Relaxed structures: TiNbMo6

In TiNbMo6, every Ti atom was replaced by V, Ta or W. Each began in the structure of TiNbMo6, and the atoms and the lattice relaxed within its symmetry.

TiNbMo6 (Amm2), relaxed in SOGGA (VASP):
{"group": "Amm2", "cell": {"a": 4.432, "b": 6.278, "c": 8.88}, "sites": [["Mo", "2a", 0, 0, 0.4997], ["Mo", "2b", 0.5, 0, 0.248], ["Mo", "4d", 0, 0.2474, 0.2495], ["Mo", "4e", 0.5, 0.2487, 0.5004], ["Nb", "2b", 0.5, 0, 0.7518], ["Ti", "2a", 0, 0, 0]]}

VNbMo6 (Amm2), relaxed in SOGGA (VASP):
{"group": "Amm2", "cell": {"a": 4.405, "b": 6.244, "c": 8.829}, "sites": [["Mo", "2a", 0, 0, 0.4998], ["Mo", "2b", 0.5, 0, 0.2479], ["Mo", "4d", 0, 0.2477, 0.2497], ["Mo", "4e", 0.5, 0.2481, 0.0002], ["Nb", "2b", 0.5, 0, 0.7518], ["V", "2a", 0, 0, 0.9999]]}

TaNbMo6 (Amm2), relaxed in PBEsol (our DFT code):
{"group": "Amm2", "cell": {"a": 4.466, "b": 6.327, "c": 8.953}, "sites": [["Mo", "2a", 0, 0, 0.4998], ["Mo", "2b", 0.5, 0, 0.2488], ["Mo", "4d", 0, 0.2478, 0.25], ["Mo", "4e", 0.5, 0.247, 0.5], ["Nb", "2b", 0.5, 0, 0.7508], ["Ta", "2a", 0, 0, 0.9998]]}

TaNbMo6 (Amm2), relaxed in SOGGA (VASP):
{"group": "Amm2", "cell": {"a": 4.459, "b": 6.316, "c": 8.935}, "sites": [["Mo", "2a", 0, 0, 0.4998], ["Mo", "2b", 0.5, 0, 0.2489], ["Mo", "4d", 0, 0.2478, 0.25], ["Mo", "4e", 0.5, 0.247, 0.5], ["Nb", "2b", 0.5, 0, 0.7508], ["Ta", "2a", 0, 0, 0.9998]]}

WNbMo6 (Amm2), relaxed in PBEsol (our DFT code):
{"group": "Amm2", "cell": {"a": 4.446, "b": 6.291, "c": 8.926}, "sites": [["Mo", "2a", 0, 0, 0.4996], ["Mo", "2b", 0.5, 0, 0.2492], ["Mo", "4d", 0, 0.2479, 0.25], ["Mo", "4e", 0.5, 0.2495, 0.4999], ["Nb", "2b", 0.5, 0, 0.7505], ["W", "2a", 0, 0, 0]]}

WNbMo6 (Amm2), relaxed in SOGGA (VASP):
{"group": "Amm2", "cell": {"a": 4.438, "b": 6.28, "c": 8.911}, "sites": [["Mo", "2a", 0, 0, 0.4997], ["Mo", "2b", 0.5, 0, 0.2492], ["Mo", "4d", 0, 0.248, 0.25], ["Mo", "4e", 0.5, 0.2494, 0.4999], ["Nb", "2b", 0.5, 0, 0.7505], ["W", "2a", 0, 0, 0]]}
